Relaxed structures: InAl3As4

The Al and In atoms of InAl3As4 were arranged in different patterns on the sites that they share. All patterns used one cell of 16 atoms with 8 of these sites, and the atoms and the lattice relaxed.

InAl3As4 (Pmm2), relaxed in HSE06 (VASP):
{"group": "Pmm2", "cell": {"a": 4.082, "b": 8.174, "c": 5.778}, "sites": [["Al", "1c", 0.5, 0, 0.4991], ["Al", "2g", 0, 0.2426, 0.9999], ["As", "1a", 0, 0, 0.7423], ["As", "1b", 0, 0.5, 0.7797], ["As", "2h", 0.5, 0.2369, 0.2397], ["In", "1d", 0.5, 0.5, 0.4997]]}

InAl3As4 (Fmm2), relaxed in HSE06 (VASP):
{"group": "Fmm2", "cell": {"a": 8.172, "b": 8.174, "c": 11.535}, "sites": [["Al", "4a", 0, 0, 0.9926], ["Al", "8b", 0.25, 0.25, 0.2426], ["As", "8c", 0, 0.2371, 0.8623], ["As", "8d", 0.2372, 0, 0.1228], ["In", "4a", 0, 0, 0.4926]]}

InAl3As4 (Fmm2), relaxed in PBEsol (VASP):
{"group": "Fmm2", "cell": {"a": 8.174, "b": 8.18, "c": 11.529}, "sites": [["Al", "4a", 0, 0, 0.9928], ["Al", "8b", 0.25, 0.25, 0.2427], ["As", "8c", 0, 0.2374, 0.1229], ["As", "8d", 0.2373, 0, 0.8624], ["In", "4a", 0, 0, 0.4927]]}

InAl3As4 (Fmm2), relaxed in r2SCAN (VASP):
{"group": "Fmm2", "cell": {"a": 8.175, "b": 8.179, "c": 11.533}, "sites": [["Al", "4a", 0, 0, 0.9927], ["Al", "8b", 0.25, 0.25, 0.2427], ["As", "8c", 0, 0.2368, 0.1231], ["As", "8d", 0.2367, 0, 0.8623], ["In", "4a", 0, 0, 0.4927]]}

InAl3As4 (Amm2), relaxed in HSE06 (VASP):
{"group": "Amm2", "cell": {"a": 4.086, "b": 8.176, "c": 11.561}, "sites": [["Al", "2b", 0.5, 0, 0.0002], ["Al", "4d", 0, 0.2496, 0.2502], ["As", "2a", 0, 0, 0.1251], ["As", "2a", 0, 0, 0.6358], ["As", "4e", 0.5, 0.2396, 0.8699], ["In", "2b", 0.5, 0, 0.4993]]}

InAl3As4 (Pc), relaxed in HSE06 (VASP):
{"group": "Pc", "cell": {"a": 7.074, "b": 8.176, "c": 7.071, "beta": 109.41}, "sites": [["Al", "2a", 0.0002, 0.1288, 0.5007], ["Al", "2a", 0.0007, 0.3786, 0.9997], ["Al", "2a", 0.4999, 0.3786, 0.4995], ["As", "2a", 0.1062, 0.1248, 0.8708], ["As", "2a", 0.1283, 0.3751, 0.3744], ["As", "2a", 0.6313, 0.3886, 0.8664], ["As", "2a", 0.6347, 0.1374, 0.3887], ["In", "2a", 0.4992, 0.1295, 0.9992]]}

InAl3As4 (Pc), relaxed in PBEsol (VASP):
{"group": "Pc", "cell": {"a": 7.072, "b": 8.18, "c": 7.07, "beta": 109.39}, "sites": [["Al", "2a", 0.0007, 0.1287, 0.5007], ["Al", "2a", 0.0009, 0.3785, 0.9999], ["Al", "2a", 0.4996, 0.3784, 0.4994], ["As", "2a", 0.1063, 0.1249, 0.8708], ["As", "2a", 0.1281, 0.3751, 0.3743], ["As", "2a", 0.6313, 0.3885, 0.8664], ["As", "2a", 0.6347, 0.1369, 0.3887], ["In", "2a", 0.4991, 0.1297, 0.9992]]}

InAl3As4 (Pc), relaxed in r2SCAN (VASP):
{"group": "Pc", "cell": {"a": 7.074, "b": 8.181, "c": 7.071, "beta": 109.39}, "sites": [["Al", "2a", 0.0003, 0.1288, 0.5007], ["Al", "2a", 0.0007, 0.3785, 0.9998], ["Al", "2a", 0.4999, 0.3786, 0.4996], ["As", "2a", 0.1056, 0.1248, 0.8707], ["As", "2a", 0.1284, 0.3751, 0.3745], ["As", "2a", 0.6314, 0.3889, 0.8662], ["As", "2a", 0.635, 0.1378, 0.3891], ["In", "2a", 0.4991, 0.1295, 0.9991]]}
